Computed properties of Mg4Co8Al3Si (Pm-3m)

Mg4Co8Al3Si was derived from MgRh2Si (Fm-3m) by replacing 75% of the Si by Al in an ordered pattern, then replacing Rh by Co.

r2SCAN: meta-GGA DFT (our DFT code), gave the structure
HSE06: hybrid DFT (our DFT code), at the r2SCAN geometry
PBEsol: plane-wave DFT (our DFT code), relaxed for itself
SevenNet-l3i5: machine-learned potential, relaxed for itself

Computing times, on virtual CPUs of a shared Intel Xeon server
Method | k-points | One run
r2SCAN (our DFT code) | 5×5×5 | 65 s on 1 CPU
r2SCAN (VASP) | 5×5×5 | not given
PBEsol (our DFT code) | 5×5×5 | 36 s on 1 CPU
OFR2 (VASP) | 5×5×5 | not given
r2SCAN+rVV10 (our DFT code) | 5×5×5 | 35 s on 1 CPU
HSE06 (our DFT code) | 5×5×5 | 3.1 min on 6 CPUs
SevenNet-l3i5 | n/a | 2.3 s on 1 CPU
One run is the wall time to compute the 16-atom cell from scratch, at fixed geometry with those k-points, plus any analysis of its bands, orbitals and charges, which differs between methods.

The properties listed below are for a state with no moment on Co. HSE06 tends to make a metal's bands too wide and its moments too large, so a GGA is often nearer to measurement. The density of states is a broadened average over interpolated bands, and can be 20% or more from the value at the Fermi level itself.

Property | r2SCAN | HSE06 | PBEsol | SevenNet-l3i5
Formation energy (eV/atom) | −0.138 | n/a | −0.240 | −0.292
Volume per atom (Å³) | 11.87 | n/a | 11.84 | 12.14
Bulk modulus (GPa) | n/a | n/a | 156 | 152
Density of states within 0.4 eV of E_F (states/eV per atom) | 0.47 | 0.22 | 0.81 | n/a
Shear modulus (GPa) | n/a | n/a | 103 | 66
Debye temperature from elasticity (K) | n/a | n/a | 602 | 489
Highest phonon at Γ (cm⁻¹) | n/a | n/a | 403 | 366

It has no band gap in r2SCAN, and the states at the Fermi level are mainly Co d. It has none in HSE06 either. With 7×7×7 k-points in place of 5×5×5, r2SCAN gives a density of states within 0.4 eV of E_F of 0.51 states/eV per atom.

At 0 K, PBEsol finds no imaginary vibration at the zone centre.

The crystal is cubic, Pm-3m (No. 221), with a = 5.748 Å. Its sites are Mg 3d (0, 0, 1/2), 1b (1/2, 1/2, 1/2); Al 3c (0, 1/2, 1/2); Si 1a (0, 0, 0); Co 8g (0.244, 0.244, 0.244).